Co6Cu2AgAl6 (Fmmm)

This crystal was derived from Co2CuAl2 (Immm; itself made from Al by substitution) by replacing 33.3% of the Cu by Ag in an ordered pattern.

VASP relaxed the cell in PBEsol, with PBE PAW potentials (Al, Co, Cu, Ag), a 500 eV cutoff, Gaussian smearing of 0.1 eV. That geometry also served for r2SCAN (VASP). A copy was also relaxed with the machine-learned potential MACE-MPA-0.

Computing times, on virtual CPUs of a shared Intel Xeon server
Method | k-points | One run
PBEsol (VASP) | 8×8×8 | not given
r2SCAN (VASP) | 8×8×8 | not given
MACE-MPA-0 | n/a | under 1 s on 1 CPU
PBEsol+DMFT (w2dynamics) | 10×10×10 | 18 min on 16 CPUs
One run is the wall time to compute the 15-atom cell from scratch, at fixed geometry with those k-points, plus any analysis of its bands, orbitals and charges, which differs between methods. DMFT's k-points and times are for primitive cells, which can have fewer atoms, and one run covers its bands and all the iterations of its loop.

Bulk Co6Cu2AgAl6 was computed with parallel spins. At its relaxed geometry under PBEsol, one antiparallel start ends about 100 meV per magnetic atom higher, and no other order was tried. The k-mesh alone can make changes of about 3% in the density of states, so its trend here is hardly resolved.

Orthorhombic, Fmmm (No. 69), with a = 3.970 Å, b = 11.918 Å, c = 15.557 Å
Al 8i (0, 0, 0.3847), 16m (0, 0.1692, 0.1135)
Co 16m (0, 0.1663, 0.2948), 8i (0, 0, 0.2042)
Ag 4a (0, 0, 0)
Cu 8h (0, 0.3287, 0)

Method | Formation energy (eV/atom) | Spin moment per atom (μB) | Volume per atom (Å³) | Bulk modulus (GPa)
PBEsol | −0.239 | 0.46 | 12.27 | n/a
MACE-MPA-0 | −0.249 | n/a | 12.47 | 151
r2SCAN | n/a | 0.54 | n/a | n/a

It has no band gap in PBEsol, and the states at the Fermi level are mainly Co d. The force field EAM has no result, as it relaxes the crystal to another structure. Dynamical mean-field theory (PBEsol+DMFT in w2dynamics; U = 7.3 eV and J = 0.88 eV on Co d) describes the paramagnet at 600 K. Such results depend on U and J. The paramagnet is a Fermi liquid. It has a mass enhancement of 2.1 and no large unscreened d moment.

At 0 K, MACE-MPA-0 finds no imaginary vibration in a supercell of 60 atoms. Its PBEsol energy of mixing from Co2CuAl2 and Co2AgAl2 in the I4/mmm structure is +14 meV/atom.